Relaxed structures: Fe3Pd

Films of Fe3Pd with (111) faces were cut to different thicknesses. Each has the bulk's composition, and bare surfaces. The in-plane lattice was held at the bulk's, and all atoms relaxed.

The (111) surface of Fe3Pd (Pm-3m), 4.2 Å film, spin-polarized, relaxed in PBEsol (VASP):
8
Lattice="5.1886 0 0 -2.5943 4.4934 0 0 0 15.1185" pbc="T T F"
Pd 2.594 1.498 6.361
Fe 0 1.492 6.629
Fe -1.302 3.747 6.629
Fe 1.302 3.747 6.629
Fe 1.292 0.746 8.489
Fe 3.896 0.746 8.489
Fe 2.594 3.001 8.489
Pd 0 2.996 8.758

The (111) surface of Fe3Pd (Pm-3m), 6.4 Å film, spin-polarized, relaxed in PBEsol (VASP):
12
Lattice="5.1886 0 0 -2.5943 4.4934 0 0 0 17.2371" pbc="T T F"
Pd 2.594 1.498 6.459
Fe 0 1.46 6.556
Fe -1.33 3.763 6.556
Fe 1.33 3.763 6.556
Fe 1.297 0.749 8.619
Fe 3.891 0.749 8.619
Pd 0 2.996 8.619
Fe 2.594 2.996 8.619
Fe 2.594 0.038 10.681
Fe 1.33 2.228 10.681
Fe 3.859 2.228 10.681
Pd 0 0 10.778

The (111) surface of Fe3Pd (Pm-3m), 8.5 Å film, spin-polarized, relaxed in PBEsol (VASP):
16
Lattice="5.1886 0 0 -2.5943 4.4934 0 0 0 19.3556" pbc="T T F"
Pd 2.594 1.498 6.477
Fe 0 1.453 6.571
Fe -1.336 3.767 6.571
Fe 1.336 3.767 6.571
Fe 1.301 0.751 8.633
Fe 3.888 0.751 8.633
Pd 0 2.996 8.622
Fe 2.594 2.992 8.633
Pd 0 0 10.733
Fe 2.594 0.004 10.722
Fe 1.301 2.245 10.722
Fe 3.888 2.245 10.722
Fe 0 1.543 12.785
Fe -1.258 3.722 12.785
Fe 1.258 3.722 12.785
Pd 2.594 1.498 12.879
